HfRuTi2N4 (P4mm)

HfRuTi2N4 was modelled from HfZrTi2N4 (P4mm; itself made from TiN by substitution) by replacing Zr by Ru.

The geometry is from r2SCAN (our DFT code, 500 eV cutoff) under symmetry constraints. Values from PBEsol (our DFT code) and the machine-learned potential SevenNet-0 follow a separate relaxation.

Computing times, on virtual CPUs of a shared Intel Xeon (Granite Rapids) server
Method | k-points | One run
r2SCAN (our DFT code) | 13×13×5 | 2.4 min on 1 CPU
r2SCAN (VASP) | 13×13×5 | not given
PBEsol (our DFT code) | 13×13×5 | 2.1 min on 1 CPU
r2SCAN+SOC (our DFT code) | 13×13×5 | 13 min on 1 CPU
SevenNet-0 | n/a | under 1 s on 1 CPU
One run is the wall time to compute the 8-atom cell from scratch, at fixed geometry with those k-points, plus any analysis of its bands, orbitals and charges, which differs between methods.

The density of states is a broadened average over interpolated bands, and can be 20% or more from the value at the Fermi level itself.

{"space_group": "P4mm (No. 99)", "abc_angstrom": [3.086, 3.086, 8.578], "angles": [90, 90, 90], "sites": [["N", "1a", 0, 0, 0.751], ["N", "1b", 0.5, 0.5, 0.5121], ["N", "1a", 0, 0, 0.2436], ["N", "1b", 0.5, 0.5, 0.9955], ["Ti", "1a", 0, 0, 0.9889], ["Ti", "1b", 0.5, 0.5, 0.7425], ["Ru", "1a", 0, 0, 0.5031], ["Hf", "1b", 0.5, 0.5, 0.2632]]}

At 0 K, PBEsol finds it unstable, with imaginary vibration at the zone centre (down to 100i cm⁻¹).

Method | Formation energy (eV/atom) | Volume per atom (Å³) | Density of states at E_F (states/eV per atom) | Highest phonon at Γ (cm⁻¹)
r2SCAN | −1.315 | 10.21 | 0.50 | n/a
PBEsol | −1.278 | 10.00 | 0.53 | 635
SevenNet-0 | −1.195 | 10.62 | n/a | 711

It has no band gap in r2SCAN, and the states at the Fermi level are mainly Ti d and Ru d.